Relaxed structures: Ca3BN3

A uniaxial stress strained Ca3BN3 along [100]. Positive strain is tensile. The atoms and the rest of the lattice relaxed, so that the only stress is the imposed one.

Ca3BN3 (P4/mmm), +0.75% uniaxial strain along [100], relaxed in PBEsol (VASP):
{"group": "Pmmm", "cell": {"a": 3.521, "b": 3.552, "c": 8.055}, "sites": [["B", "1c", 0, 0, 0.5], ["Ca", "1a", 0, 0, 0], ["Ca", "2t", 0.5, 0.5, 0.2775], ["N", "1f", 0.5, 0.5, 0], ["N", "2q", 0, 0, 0.332]]}

Ca3BN3 (P4/mmm), +1.5% uniaxial strain along [100], relaxed in PBEsol (VASP):
{"group": "Pmmm", "cell": {"a": 3.517, "b": 3.578, "c": 8.038}, "sites": [["B", "1c", 0, 0, 0.5], ["Ca", "1a", 0, 0, 0], ["Ca", "2t", 0.5, 0.5, 0.2777], ["N", "1f", 0.5, 0.5, 0], ["N", "2q", 0, 0, 0.3317]]}

Ca3BN3 (P4/mmm), +2.25% uniaxial strain along [100], relaxed in PBEsol (VASP):
{"group": "Pmmm", "cell": {"a": 3.514, "b": 3.605, "c": 8.022}, "sites": [["B", "1c", 0, 0, 0.5], ["Ca", "1a", 0, 0, 0], ["Ca", "2t", 0.5, 0.5, 0.2778], ["N", "1f", 0.5, 0.5, 0], ["N", "2q", 0, 0, 0.3313]]}

Ca3BN3 (P4/mmm), +2.25% uniaxial strain along [100], other dimensions held, relaxed in PBEsol (VASP):
{"group": "Pmmm", "cell": {"a": 3.526, "b": 3.605, "c": 8.073}, "sites": [["B", "1c", 0, 0, 0.5], ["Ca", "1a", 0, 0, 0], ["Ca", "2t", 0.5, 0.5, 0.2772], ["N", "1f", 0.5, 0.5, 0], ["N", "2q", 0, 0, 0.3322]]}
